Relaxed structures: TiMoAl10

In TiMoAl10, one Al atom in 30 (site 4 of 5) was replaced by Zn, Ge or Hg. All runs used one cell of 36 atoms, in which the atoms and the lattice relaxed.

TiMoAl10 (P312), relaxed in PBEsol (GPAW):
{"group": "P312", "cell": {"a": 4.91, "c": 8.96}, "sites": [["Al", "1a", 0, 0, 0], ["Al", "1b", 0, 0, 0.5], ["Al", "1c", "1/3", "2/3", 0], ["Al", "1f", "2/3", "1/3", 0.5], ["Al", "6l", 0.3389, 0.004, 0.7523], ["Mo", "1e", "2/3", "1/3", 0], ["Ti", "1d", "1/3", "2/3", 0.5]]}

Zn substituting for Al (site 4 of 5) in TiMoAl10 (P312), 1 in 30, relaxed in PBEsol (GPAW):
{"group": "R32", "cell": {"a": 8.521, "c": 26.756}, "sites": [["Al", "3b", 0, 0, 0.5], ["Al", "6c", 0, 0, 0.1661], ["Al", "6c", 0, 0, 0.3333], ["Al", "9d", 0, 0.6692, 0], ["Al", "9e", 0, 0.3346, 0.5], ["Al", "18f", 0.1086, 0.5535, 0.9173], ["Al", "18f", 0.1088, 0.5516, 0.2508], ["Al", "18f", 0.1091, 0.224, 0.9183], ["Mo", "9d", 0, 0.3389, 0], ["Ti", "9e", 0, 0.6668, 0.5], ["Zn", "3a", 0, 0, 0]]}

Ge substituting for Al (site 4 of 5) in TiMoAl10 (P312), 1 in 30, relaxed in PBEsol (GPAW):
{"group": "R32", "cell": {"a": 8.504, "c": 26.89}, "sites": [["Al", "3b", 0, 0, 0.5], ["Al", "6c", 0, 0, 0.1664], ["Al", "6c", 0, 0, 0.3335], ["Al", "9d", 0, 0.6618, 0], ["Al", "9e", 0, 0.3337, 0.5], ["Al", "18f", 0.1077, 0.5535, 0.5837], ["Al", "18f", 0.1081, 0.5519, 0.2507], ["Al", "18f", 0.1084, 0.2243, 0.2508], ["Ge", "3a", 0, 0, 0], ["Mo", "9d", 0, 0.3282, 0], ["Ti", "9e", 0, 0.6672, 0.5]]}

Hg substituting for Al (site 4 of 5) in TiMoAl10 (P312), 1 in 30, relaxed in PBEsol (GPAW):
{"group": "R32", "cell": {"a": 8.596, "c": 26.665}, "sites": [["Al", "3b", 0, 0, 0.5], ["Al", "6c", 0, 0, 0.1659], ["Al", "6c", 0, 0, 0.3332], ["Al", "9d", 0, 0.6641, 0], ["Al", "9e", 0, 0.3329, 0.5], ["Al", "18f", 0.1008, 0.5462, 0.5837], ["Al", "18f", 0.1081, 0.554, 0.9169], ["Al", "18f", 0.1087, 0.5511, 0.2508], ["Hg", "3a", 0, 0, 0], ["Mo", "9d", 0, 0.3441, 0], ["Ti", "9e", 0, 0.6669, 0.5]]}
